Relaxed structures from a DFT study of S on O's site in Ga2O3 (C2/m)

They can include metastable forms and reference structures, such as a clean host or a free molecule. Learned potentials proposed many of the starting structures, and made any amorphous part.

A periodic cell (Ga32O47S, charge +3, atomic moments summing to 0.7 μB), relaxed in r2SCAN:
80
Lattice="7.5168 1.5199 -5.6385 -6.1282 7.5993 -0.0024 4.7396 7.5993 5.6432" pbc="T T T"
O 3.495 6.025 -5.36
S 2.906 8.824 -4.933
Ga 5.26 3.115 -4.696
Ga 5.376 6.068 -4.646
O 7.111 3.086 -4.272
O 1.715 7.909 -4.323
Ga 8.226 4.512 -3.99
Ga 2.317 6.049 -3.951
O 4.871 4.58 -3.476
O 4.961 7.576 -3.455
O 5.21 1.447 -3.411
Ga 1.026 9.313 -3.06
O 2.661 3.095 -2.273
O 2.585 6.148 -2.172
O 8.7 7.572 -2.18
O 2.546 12.108 -2.206
O 2.562 9.175 -2.088
Ga 5.386 4.51 -1.714
Ga -0.623 6.11 -1.675
Ga 5.422 7.559 -1.646
Ga 5.439 10.628 -1.645
O 0.338 7.709 -1.507
Ga -0.97 9.05 -1.499
O 0.233 10.504 -1.499
O 0.341 4.58 -1.393
O 6.394 6.017 -1.397
O 6.419 9.089 -1.433
O 6.439 12.154 -1.415
Ga 2.126 1.663 -1.208
Ga 8.292 6.035 -1.091
Ga 8.299 9.104 -1.077
Ga 2.238 4.601 -1.044
Ga 2.27 7.636 -0.947
Ga 2.293 10.672 -0.924
O 4.097 4.51 -0.358
O -1.995 6.134 -0.38
O 4.131 7.613 -0.314
O -2.264 8.967 -0.265
O 10.213 9.068 -0.324
O 4.159 10.683 -0.304
O 4.089 13.708 -0.349
O 2.012 3.022 0.31
O 2.066 6.092 0.34
O 8.063 7.598 0.347
O 8.165 10.596 0.33
O 2.045 12.173 0.346
O 2.075 9.16 0.414
Ga 3.722 15.172 0.932
Ga 3.93 6.074 1.061
Ga 3.944 9.143 1.094
Ga -2.263 10.635 1.093
Ga 3.983 12.197 1.052
Ga -1.996 7.556 1.171
O -0.157 7.582 1.3
O -0.32 10.599 1.286
O -0.263 4.546 1.37
O 5.811 6.059 1.39
O 5.833 9.159 1.413
O 5.902 12.26 1.366
Ga 6.82 10.69 1.61
Ga 0.665 12.128 1.604
Ga 0.78 6.029 1.681
Ga 6.746 7.599 1.672
Ga 0.742 9.142 1.694
O 3.504 4.549 2.204
O 3.557 7.603 2.211
O -2.523 9.075 2.209
O 3.604 10.697 2.202
O 3.681 13.754 2.179
O 1.209 9.104 3.449
O 1.223 12.121 3.354
O 1.166 15.241 3.45
Ga 4.013 7.571 3.976
Ga 4.046 10.679 3.963
Ga -2.1 12.14 3.964
O -1.089 13.653 4.216
O 5.004 9.118 4.266
Ga 0.819 10.631 4.546
Ga 0.872 13.596 4.469
O 2.714 10.652 5.248

A periodic cell (Ga32O47S, charge +6), relaxed in r2SCAN:
80
Lattice="7.5168 1.5199 -5.6385 -6.1282 7.5993 -0.0024 4.7396 7.5993 5.6432" pbc="T T T"
S 2.356 7.845 -5.482
O 3.106 6.505 -5.341
Ga 5.198 3.144 -4.697
O 1.288 7.766 -4.38
O 7.049 3.18 -4.269
Ga 8.279 4.506 -3.915
Ga 2.771 5.597 -3.686
O 4.568 4.841 -3.497
O 4.917 7.596 -3.547
O 5.196 1.51 -3.404
Ga 1.068 9.328 -3.143
O 2.672 3.048 -2.241
O 2.594 9.237 -2.167
O 2.663 12.17 -2.161
O 2.198 6.145 -2.075
O 8.804 7.579 -2.106
Ga 0.053 6.138 -1.758
Ga 5.352 4.593 -1.726
Ga 5.421 7.598 -1.728
O 0.224 10.628 -1.562
Ga 5.436 10.616 -1.636
Ga 5.296 13.586 -1.636
O 0.406 7.897 -1.476
Ga -0.954 9.171 -1.489
O 6.393 6.062 -1.433
O 6.436 9.095 -1.429
O 6.44 12.172 -1.406
Ga 2.123 1.598 -1.18
O 0.371 4.456 -1.214
Ga 8.278 6.059 -1.037
Ga 8.286 9.104 -1.05
Ga 2.31 10.717 -0.954
Ga 2.238 4.492 -0.883
Ga 2.312 7.745 -0.935
O 4.09 4.522 -0.353
O -1.734 6.12 -0.424
O 4.135 7.603 -0.38
O -2.276 8.903 -0.292
O 10.161 9.14 -0.299
O 4.177 10.706 -0.277
O 4.116 13.707 -0.204
O 8.123 10.677 0.332
O 2.046 2.95 0.377
O 2.064 6.098 0.383
O 8.087 7.588 0.385
O 2.093 9.209 0.397
O 2.051 12.192 0.362
Ga -1.923 4.696 0.916
Ga 3.917 6.077 1.019
Ga 3.752 15.207 1.001
Ga -1.997 7.594 1.139
Ga 3.922 9.185 1.091
Ga 4.028 12.181 1.083
O -0.347 10.527 1.249
Ga -2.266 10.604 1.162
O 5.768 6.021 1.395
O -0.159 7.552 1.367
O 5.78 9.127 1.384
O -0.19 4.547 1.505
Ga 0.592 12.071 1.498
O 5.981 12.245 1.463
Ga 6.666 7.578 1.577
Ga 6.775 10.601 1.646
Ga 0.753 9.1 1.669
Ga 0.845 6.052 1.766
O 3.541 4.57 2.236
O 3.556 7.603 2.17
O -2.556 9.055 2.229
O 3.624 10.718 2.25
O 3.584 13.739 2.405
O 1.178 12.098 3.273
O 1.28 9.081 3.424
O 1.142 15.24 3.35
Ga 2.038 13.664 3.655
Ga 3.826 7.701 3.929
Ga 4.018 10.662 4.02
O 4.981 9.09 4.322
Ga 0.799 10.6 4.408
O -1.211 13.718 4.467
O 2.587 10.797 5.288

A periodic cell (Ga32O47S, charge +5, atomic moments summing to 0.8 μB), relaxed in r2SCAN:
80
Lattice="7.5168 1.5199 -5.6385 -6.1282 7.5993 -0.0024 4.7396 7.5993 5.6432" pbc="T T T"
O 3.461 6.196 -5.289
Ga 5.266 3.109 -4.752
Ga 5.368 5.991 -4.757
O 7.179 3.01 -4.368
O 1.005 7.639 -4.277
Ga 8.184 4.5 -4.01
Ga 2.032 6.119 -4.013
S 3.467 8.387 -3.685
O 4.936 4.591 -3.522
O 5.042 1.543 -3.431
O 4.833 7.815 -3.258
Ga 0.886 9.177 -3.265
O 2.752 8.983 -2.457
O 2.653 3.095 -2.285
O 2.537 6.155 -2.217
O 8.741 7.561 -2.183
O 2.564 12.09 -2.238
Ga 5.424 4.522 -1.759
Ga -0.669 6.136 -1.701
Ga 5.462 10.657 -1.667
Ga -0.96 9.158 -1.579
O 0.375 10.499 -1.625
O 0.312 7.752 -1.523
O 6.48 9.129 -1.45
O 0.3 4.609 -1.389
O 6.452 6.019 -1.433
O 6.447 12.177 -1.425
Ga 5.576 7.581 -1.333
Ga 2.106 1.696 -1.176
Ga 2.244 4.584 -1.091
Ga 8.356 6.048 -1.085
Ga 8.365 9.114 -1.088
Ga 2.169 7.485 -0.871
Ga 2.239 10.766 -0.905
O 4.138 4.516 -0.398
O 10.199 9.117 -0.363
O 4.113 10.613 -0.396
O 4.084 13.648 -0.366
O -2.035 6.209 -0.272
O 4.081 7.59 -0.313
O -2.207 9.082 -0.311
O 2.072 9.133 0.204
O 2.013 3.037 0.318
O 8.164 10.67 0.278
O 2.031 12.181 0.344
O 2.084 6.013 0.358
O 8.129 7.603 0.353
Ga 3.849 15.133 0.936
Ga -1.808 7.737 0.973
Ga 3.962 6.08 1.104
Ga 3.986 9.122 1.054
Ga -2.238 10.685 1.066
Ga 3.934 12.183 1.065
O -0.275 10.596 1.229
O -0.045 7.576 1.285
O 5.832 12.184 1.346
O -0.324 4.561 1.391
O 5.854 6.112 1.384
O 5.88 9.124 1.366
Ga 0.839 9.169 1.636
Ga 6.846 10.677 1.589
Ga 0.653 12.151 1.606
Ga 0.801 5.984 1.704
Ga 6.866 7.612 1.733
O 3.536 10.643 2.139
O 3.573 4.563 2.213
O 3.542 7.619 2.2
O -2.488 9.062 2.161
O 3.5 13.7 2.209
O 1.237 9.109 3.394
O 1.217 12.115 3.36
O 1.147 15.234 3.565
Ga 4.042 10.694 3.889
Ga 4.031 7.609 3.978
Ga -2.077 12.179 3.987
O 5.008 9.158 4.233
O -1.068 13.702 4.289
Ga 0.823 13.566 4.444
Ga 0.807 10.605 4.499
O 2.694 10.675 5.188

A periodic cell (Ga32O47S), relaxed in r2SCAN:
80
Lattice="7.5168 1.5199 -5.6385 -6.1282 7.5993 -0.0024 4.7396 7.5993 5.6432" pbc="T T T"
O 3.415 6.058 -5.31
Ga 5.343 3.054 -4.57
Ga 5.309 6.052 -4.626
O 7.238 3.041 -4.21
O 1.117 7.587 -4.242
Ga 8.242 4.565 -3.964
Ga 2.11 6.059 -3.976
Ga 2.114 9.114 -3.964
O 4.854 7.555 -3.494
O 4.968 1.512 -3.44
O 4.948 4.562 -3.426
O 2.614 3.052 -2.203
O 2.585 6.086 -2.195
O 8.797 7.547 -2.216
O 2.568 9.114 -2.18
O 2.584 12.152 -2.184
Ga 5.417 4.505 -1.659
Ga 5.236 7.416 -1.723
Ga -0.722 9.093 -1.669
Ga 5.235 10.816 -1.727
Ga -0.697 6.06 -1.65
O 0.309 4.554 -1.379
O 6.407 6.023 -1.4
O 0.279 10.601 -1.356
O 6.401 12.212 -1.415
O 0.277 7.587 -1.347
S 6.405 9.114 -1.159
Ga 2.223 1.529 -1.058
Ga 8.586 9.114 -1.107
Ga 2.207 4.56 -1.044
Ga 8.322 6.077 -1.017
Ga 2.163 7.598 -1.021
Ga 2.164 10.637 -1.018
O 4.092 4.566 -0.345
O -2.027 6.073 -0.348
O 4.012 7.554 -0.315
O -2.033 9.114 -0.349
O 10.318 9.117 -0.333
O 4.013 10.684 -0.318
O 4.109 13.674 -0.329
O 2.032 3.063 0.342
O -4.097 7.593 0.337
O 1.998 6.069 0.362
O 8.229 7.556 0.39
O 2.011 9.115 0.37
O 8.228 10.67 0.381
O 2 12.178 0.367
Ga -2.226 7.594 1.045
Ga -2.213 10.662 1.019
Ga 3.893 6.087 1.069
Ga 3.911 9.125 1.066
Ga 3.914 12.159 1.068
Ga 3.956 15.174 1.078
O -0.308 4.554 1.397
O 5.816 6.104 1.381
O -0.326 7.601 1.434
O -0.316 10.643 1.39
O 5.844 12.141 1.375
O 5.786 9.117 1.608
Ga 0.684 6.073 1.68
Ga 6.855 7.607 1.657
Ga 0.687 9.129 1.678
Ga 6.858 10.626 1.659
Ga 0.675 12.175 1.678
O -2.67 9.153 2.143
O 3.557 4.568 2.207
O 3.533 7.607 2.234
O 3.547 10.646 2.218
O 3.582 13.664 2.228
O 1.275 9.16 3.421
O 1.186 12.154 3.439
O 1.207 15.196 3.439
Ga 4.125 7.629 3.967
Ga 4.04 10.641 3.979
Ga -2.105 12.217 3.981
O 5.055 9.151 4.339
O -1.062 13.695 4.259
Ga 0.8 10.633 4.603
Ga 0.837 13.674 4.59
O 2.723 10.643 5.295

A periodic cell (Ga32O47S, charge +2), relaxed in r2SCAN:
80
Lattice="7.5168 1.5199 -5.6385 -6.1282 7.5993 -0.0024 4.7396 7.5993 5.6432" pbc="T T T"
O 3.429 6.047 -5.305
Ga 5.39 3.053 -4.565
Ga 5.312 6.05 -4.617
O 7.279 3.044 -4.275
O 1.136 7.594 -4.205
Ga 8.25 4.572 -3.956
Ga 2.135 6.079 -3.961
Ga 2.133 9.121 -3.938
O 4.971 1.509 -3.451
O 4.859 7.57 -3.46
O 4.929 4.55 -3.43
O 2.599 3.025 -2.219
O 2.619 6.097 -2.177
O 8.736 7.58 -2.19
O 2.608 12.144 -2.18
O 2.559 9.119 -2.15
Ga 5.402 4.505 -1.659
Ga 5.143 7.353 -1.699
Ga -0.743 9.093 -1.674
Ga 5.147 10.864 -1.701
Ga -0.713 6.058 -1.65
O 0.317 4.568 -1.382
O 6.392 6.033 -1.391
O 0.262 10.603 -1.385
O 6.393 12.184 -1.4
O 0.237 7.586 -1.286
Ga 8.637 9.116 -1.071
Ga 2.225 1.53 -1.017
Ga 2.202 4.57 -1.031
Ga 8.332 6.069 -1.027
Ga 2.116 7.594 -1.015
Ga 2.118 10.647 -1.01
S 6.331 9.111 -0.853
O 4.077 4.574 -0.342
O -2.037 6.08 -0.337
O 3.973 7.58 -0.287
O -2.039 9.109 -0.332
O 10.371 9.121 -0.33
O 3.976 10.662 -0.291
O 4.12 13.667 -0.326
O 2.032 3.057 0.336
O -4.102 7.596 0.332
O 1.983 6.084 0.384
O 8.268 7.569 0.363
O 1.917 9.113 0.384
O 8.268 10.655 0.355
O 1.996 12.181 0.37
O 6.003 9.119 0.819
Ga -2.243 7.589 1.044
Ga -2.228 10.666 1.03
Ga 3.883 6.082 1.081
Ga 3.731 9.124 1.055
Ga 3.913 12.171 1.077
Ga 4.003 15.173 1.074
O -0.314 4.546 1.406
O 5.823 6.108 1.372
O -0.345 10.651 1.387
O 5.861 12.153 1.38
O -0.401 7.584 1.627
Ga 0.665 6.067 1.69
Ga 6.971 7.501 1.657
Ga 0.608 9.125 1.703
Ga 6.978 10.738 1.662
Ga 0.664 12.159 1.676
O 3.544 4.574 2.221
O 3.619 7.633 2.227
O -2.66 9.134 2.177
O 3.63 10.622 2.206
O 3.563 13.675 2.226
O 1.213 9.128 3.439
O 1.194 12.15 3.432
O 1.181 15.226 3.419
Ga 4.167 7.619 3.98
Ga 4.06 10.651 3.993
Ga -2.086 12.212 3.988
O 5.119 9.157 4.138
O -1.041 13.681 4.27
Ga 0.814 10.639 4.592
Ga 0.841 13.663 4.599
O 2.74 10.633 5.29

A periodic cell (Ga32O47S, charge +1, atomic moments summing to 0.8 μB), relaxed in r2SCAN:
80
Lattice="7.5168 1.5199 -5.6385 -6.1282 7.5993 -0.0024 4.7396 7.5993 5.6432" pbc="T T T"
O 3.421 6.047 -5.322
Ga 5.366 3.054 -4.574
Ga 5.316 6.047 -4.641
O 7.263 3.045 -4.25
O 1.128 7.589 -4.221
Ga 8.255 4.568 -3.967
Ga 2.132 6.069 -3.974
Ga 2.125 9.116 -3.959
O 4.975 1.511 -3.452
O 4.837 7.553 -3.509
O 4.94 4.555 -3.438
O 2.602 3.042 -2.228
O 2.621 6.097 -2.191
O 8.775 7.57 -2.205
O 2.571 9.117 -2.171
O 2.609 12.146 -2.186
Ga 5.413 4.494 -1.67
Ga -0.703 6.063 -1.662
Ga 5.151 7.341 -1.74
Ga -0.725 9.087 -1.681
Ga 5.146 10.878 -1.743
O 0.312 4.566 -1.386
O 6.397 6.021 -1.407
O 0.278 10.596 -1.374
O 6.387 12.199 -1.414
O 0.264 7.585 -1.314
S 6.374 9.112 -1.261
Ga 2.228 1.532 -1.055
Ga 2.207 4.563 -1.054
Ga 8.626 9.115 -1.054
Ga 8.326 6.077 -1.026
Ga 2.147 7.598 -1.016
Ga 2.147 10.637 -1.011
O 4.088 4.566 -0.355
O -2.03 6.078 -0.357
O -2.033 9.112 -0.357
O 4.007 7.564 -0.31
O 10.364 9.121 -0.326
O 4.004 10.676 -0.31
O 4.112 13.677 -0.333
O 2.031 3.063 0.323
O -4.104 7.597 0.32
O 1.997 6.077 0.366
O 8.234 7.588 0.356
O 1.991 9.111 0.377
O 8.236 10.641 0.351
O 2.001 12.18 0.359
Ga -2.241 7.594 1.025
Ga -2.215 10.666 1.007
Ga 3.894 6.083 1.07
Ga 3.878 9.125 1.06
Ga 3.919 12.169 1.068
Ga 3.979 15.175 1.07
O 5.873 9.123 1.217
O -0.306 4.551 1.402
O 5.821 6.099 1.369
O -0.323 10.639 1.385
O 5.852 12.157 1.379
O -0.364 7.595 1.534
Ga 6.877 7.585 1.637
Ga 6.883 10.658 1.643
Ga 0.685 6.069 1.681
Ga 0.671 9.126 1.686
Ga 0.674 12.167 1.669
O -2.69 9.152 2.129
O 3.549 4.568 2.206
O 3.58 7.617 2.224
O 3.586 10.64 2.206
O 3.564 13.676 2.218
O 1.251 9.138 3.431
O 1.189 12.145 3.428
O 1.184 15.211 3.412
Ga 4.145 7.625 3.965
Ga 4.047 10.652 3.978
Ga -2.098 12.223 3.978
O 5.091 9.159 4.204
O -1.052 13.689 4.26
Ga 0.801 10.63 4.593
Ga 0.841 13.671 4.577
O 2.733 10.634 5.288

A periodic cell (Ga64O95S), relaxed in r2SCAN:
160
Lattice="0 -12.1589 0 10.8679 0 5.6456 -2.7772 -6.0795 11.2817" pbc="T T T"
Ga 0.597 -12.157 1.376
O -0.29 -7.6 1.378
O -0.291 -4.554 1.378
Ga 0.72 -9.113 1.68
Ga 0.699 -6.077 1.666
Ga 0.718 -3.041 1.678
O 3.674 -10.613 2.175
O 3.573 -7.6 2.211
O 3.573 -4.561 2.211
O 3.673 -1.547 2.175
S 1.596 -12.159 3.315
O 1.189 -6.079 3.432
O 1.177 -9.076 3.457
O 1.177 -3.082 3.456
Ga 4.02 -10.64 3.986
Ga 4.045 -7.601 3.986
Ga 4.044 -4.562 3.986
Ga 4.018 -1.523 3.986
O 5.021 -12.161 4.284
O 5.037 -9.122 4.274
O 5.045 -6.081 4.27
O 5.036 -3.04 4.274
Ga 6.929 -12.157 4.591
Ga 6.941 -9.114 4.591
Ga 0.827 -7.572 4.602
Ga 6.954 -6.079 4.598
Ga 0.826 -4.586 4.602
Ga 6.94 -3.043 4.59
Ga 0.794 -13.778 4.699
Ga 0.795 -10.539 4.699
O 8.83 -12.16 5.281
O 8.823 -9.114 5.282
O 2.715 -7.591 5.299
O 8.845 -6.081 5.291
O 2.714 -4.569 5.3
O 8.822 -3.046 5.282
O 2.739 -13.735 5.368
O 2.741 -10.585 5.369
O 0.653 -12.158 6.037
O 6.768 -10.64 5.996
O 0.647 -9.086 6.03
O 6.786 -7.595 5.994
O 0.655 -6.079 5.99
O 6.785 -4.563 5.993
O 0.646 -3.072 6.03
O 6.767 -1.517 5.995
Ga 2.541 -12.16 6.726
Ga 8.632 -10.628 6.682
Ga 2.566 -9.109 6.719
Ga 8.673 -7.6 6.683
Ga 2.557 -6.081 6.689
Ga 8.672 -4.562 6.682
Ga 2.565 -3.052 6.721
Ga 8.63 -1.533 6.681
O -1.677 -13.675 7.017
O 4.446 -12.156 7.045
O -1.676 -10.64 7.018
O 10.537 -10.592 6.954
O 4.47 -9.102 7.048
O -1.691 -7.598 7.015
O 4.466 -6.077 7.029
O -1.692 -4.559 7.015
O 4.468 -3.052 7.048
O 10.535 -1.563 6.953
Ga -0.704 -15.202 7.322
Ga 5.441 -13.677 7.313
Ga -0.685 -12.158 7.338
Ga 5.441 -10.634 7.313
Ga -0.702 -9.114 7.322
Ga 5.474 -7.589 7.318
Ga -0.691 -6.078 7.279
Ga 5.473 -4.564 7.317
O 8.325 -12.16 7.847
O 8.297 -9.113 7.85
O 8.311 -6.081 7.844
O 8.295 -3.049 7.848
O 2.173 -13.687 7.877
O 2.174 -10.633 7.877
O 2.19 -7.593 7.853
O 2.19 -4.569 7.854
O -0.181 -6.08 9.031
O -0.208 -15.191 9.084
O 5.939 -13.677 9.081
O -0.215 -12.161 9.105
O 5.939 -10.642 9.081
O -0.208 -9.13 9.084
O 5.946 -7.599 9.09
O 5.945 -4.562 9.089
Ga 2.664 -13.682 9.64
Ga 8.793 -12.162 9.624
Ga 2.664 -10.645 9.64
Ga 8.777 -9.112 9.62
Ga 2.679 -7.603 9.62
Ga 8.776 -6.083 9.619
Ga 2.679 -4.566 9.621
Ga 8.775 -3.053 9.618
O 3.668 -15.2 9.908
O 9.781 -13.692 9.91
O 3.665 -12.163 9.921
O 9.783 -10.633 9.911
O 3.668 -9.126 9.908
O 9.779 -7.596 9.917
O 3.675 -6.084 9.903
O 9.778 -4.567 9.917
Ga -0.544 -16.724 10.201
Ga 5.573 -15.197 10.238
Ga 5.578 -12.16 10.237
Ga 5.573 -9.124 10.239
Ga -0.544 -7.597 10.201
Ga 5.574 -6.081 10.244
Ga -0.571 -13.682 10.258
Ga -0.571 -10.64 10.259
O 1.337 -16.716 10.91
O 7.455 -15.197 10.936
O 1.323 -13.676 10.939
O 7.466 -12.161 10.934
O 1.323 -10.644 10.939
O 7.456 -9.124 10.937
O 1.337 -7.605 10.91
O 7.453 -6.08 10.936
O -0.711 -6.081 11.531
O -0.729 -15.211 11.646
O 5.409 -13.673 11.636
O -0.737 -12.16 11.649
O 5.409 -10.648 11.637
O -0.73 -9.108 11.645
O 5.398 -7.607 11.635
O 5.397 -4.553 11.635
Ga 1.179 -15.185 12.317
Ga 7.284 -13.68 12.333
Ga 1.154 -12.16 12.345
Ga 7.285 -10.642 12.333
Ga 1.179 -9.134 12.316
Ga 7.273 -7.605 12.329
Ga 1.183 -6.08 12.313
Ga 7.272 -4.557 12.328
O 3.089 -15.179 12.641
O 3.089 -9.135 12.641
O 3.09 -6.078 12.636
O 3.068 -12.157 12.659
Ga 4.061 -16.709 12.945
Ga 4.079 -13.667 12.947
Ga 4.078 -10.647 12.947
Ga 4.061 -7.604 12.944
O 6.922 -15.198 13.494
O 6.929 -12.161 13.493
O 6.923 -9.123 13.494
O 6.894 -6.081 13.472
O 4.527 -16.718 14.721
O 4.539 -13.674 14.721
O 4.538 -10.643 14.721
O 4.526 -7.598 14.721
Ga 7.368 -6.085 15.234
Ga 7.393 -15.21 15.272
Ga 7.399 -12.164 15.267
Ga 7.393 -9.118 15.272
O 8.394 -16.736 15.533
O 8.394 -7.591 15.534
O 8.392 -13.688 15.556
O 8.392 -10.639 15.556

A periodic cell (Ga64O95S, charge +2), relaxed in r2SCAN:
160
Lattice="0 -12.1589 0 10.8679 0 5.6456 -2.7772 -6.0795 11.2817" pbc="T T T"
Ga 0.527 -12.205 1.205
O -0.332 -10.631 1.366
O -0.286 -7.637 1.39
O -0.297 -4.585 1.368
Ga 0.731 -9.148 1.685
Ga 0.693 -6.107 1.654
Ga 0.699 -3.077 1.684
O 3.629 -10.566 2.185
O 3.544 -7.581 2.223
O 3.556 -4.528 2.173
O 3.115 -1.039 2.591
S 1.721 -12.394 3.107
O 1.206 -6.105 3.419
O 1.191 -9.142 3.471
O 1.178 -3.126 3.457
Ga 4.049 -10.586 3.982
Ga 4.044 -7.57 3.993
Ga 4.008 -4.543 3.959
O -1.011 -10.686 4.21
O 5.033 -3.02 4.193
Ga 4.114 -1.477 4.216
O 5.062 -12.1 4.297
O 5.047 -9.083 4.28
O 5.03 -6.045 4.253
Ga 6.973 -12.138 4.595
Ga 6.957 -9.098 4.591
Ga 0.833 -7.582 4.593
Ga 6.944 -6.072 4.595
Ga 0.819 -4.624 4.602
Ga 6.956 -3.047 4.586
Ga 0.775 -13.841 4.701
Ga 0.812 -10.505 4.784
O 8.85 -12.159 5.289
O 2.719 -10.618 5.318
O 8.831 -9.12 5.29
O 2.713 -7.603 5.31
O 8.835 -6.081 5.29
O 2.711 -4.563 5.298
O 8.815 -3.052 5.28
O 2.707 -13.714 5.394
O 0.648 -12.159 5.931
O 6.774 -10.638 5.995
O 6.783 -7.595 5.994
O 0.664 -6.093 5.988
O 6.771 -4.556 5.982
O 0.642 -3.089 6.035
O 6.749 -1.52 5.985
O 0.653 -9.072 6.061
Ga 2.539 -12.17 6.729
Ga 8.625 -10.633 6.692
Ga 2.576 -9.094 6.731
Ga 8.671 -7.612 6.688
Ga 2.557 -6.089 6.699
Ga 8.66 -4.58 6.683
Ga 2.547 -3.066 6.743
Ga 8.6 -1.557 6.688
O 10.501 -1.613 6.944
O -1.675 -13.677 6.978
O 4.445 -12.169 7.027
O -1.663 -10.632 6.988
O 4.463 -9.12 7.047
O -1.693 -7.595 7.031
O 4.457 -6.085 7.032
O -1.698 -4.574 7.026
O 4.461 -3.041 7.012
Ga -0.723 -15.208 7.311
Ga 5.453 -13.683 7.341
Ga -0.69 -12.161 7.285
Ga 5.452 -10.648 7.31
Ga -0.711 -9.107 7.345
Ga 5.469 -7.598 7.315
Ga -0.683 -6.083 7.275
Ga 5.459 -4.564 7.308
O 8.304 -12.175 7.842
O 2.157 -10.64 7.841
O 8.303 -6.098 7.846
O 8.275 -3.071 7.85
O 2.143 -13.683 7.875
O 8.297 -9.129 7.86
O 2.187 -7.595 7.888
O 2.183 -4.579 7.858
O -0.152 -6.086 9.029
O -0.21 -15.18 9.066
O 5.95 -13.681 9.095
O -0.222 -12.165 9.057
O 5.915 -10.648 9.086
O -0.195 -9.121 9.106
O 5.917 -7.606 9.092
O 5.916 -4.563 9.085
Ga 2.651 -13.681 9.637
Ga 8.78 -12.183 9.614
Ga 2.681 -10.659 9.591
Ga 8.805 -9.149 9.621
Ga 8.777 -6.108 9.619
Ga 2.693 -4.557 9.612
Ga 8.769 -3.073 9.616
Ga 2.665 -7.599 9.66
O 3.664 -15.189 9.898
O 9.795 -13.704 9.87
O 3.662 -12.171 9.904
O 3.633 -9.131 9.948
O 9.791 -7.622 9.923
O 9.775 -4.587 9.917
O 3.649 -6.083 9.958
Ga -0.547 -16.703 10.16
Ga 5.567 -15.2 10.244
Ga -0.586 -13.676 10.237
Ga 5.57 -12.163 10.247
Ga -0.602 -10.666 10.215
Ga 5.566 -9.127 10.236
Ga -0.559 -7.585 10.192
Ga 5.569 -6.083 10.239
O 1.334 -16.685 10.894
O 7.45 -15.204 10.936
O 1.306 -13.668 10.932
O 7.463 -12.149 10.931
O 1.313 -10.682 10.874
O 7.465 -9.139 10.927
O 7.445 -6.091 10.929
O 1.336 -7.595 11.046
O -0.702 -6.062 11.496
O -0.737 -15.208 11.635
O 5.399 -13.67 11.64
O -0.745 -12.149 11.625
O 5.382 -10.628 11.644
O 5.383 -7.617 11.638
O 5.376 -4.563 11.639
O -0.712 -9.073 11.676
Ga 1.187 -9.253 12.155
Ga 1.156 -15.143 12.315
Ga 7.274 -13.679 12.336
Ga 1.135 -12.178 12.337
Ga 7.276 -10.637 12.336
Ga 7.275 -7.606 12.315
Ga 1.174 -5.951 12.251
Ga 7.263 -4.558 12.322
O 3.065 -15.172 12.642
O 3.044 -12.141 12.646
O 3.001 -9.083 12.706
O 3.019 -6.084 12.716
Ga 4.042 -16.701 12.948
Ga 4.061 -13.654 12.944
Ga 4.039 -10.62 12.943
Ga 4.069 -7.586 12.953
O 6.929 -15.201 13.493
O 6.931 -12.154 13.487
O 6.929 -9.113 13.49
O 6.875 -6.084 13.458
O 4.534 -16.702 14.716
O 4.533 -13.659 14.715
O 4.526 -10.631 14.708
O 4.531 -7.589 14.726
Ga 7.358 -6.073 15.205
Ga 7.392 -15.205 15.271
Ga 7.384 -12.156 15.263
Ga 7.381 -9.1 15.271
O 8.385 -13.678 15.549
O 8.38 -10.624 15.547
O 8.39 -16.738 15.556
O 8.389 -7.571 15.556
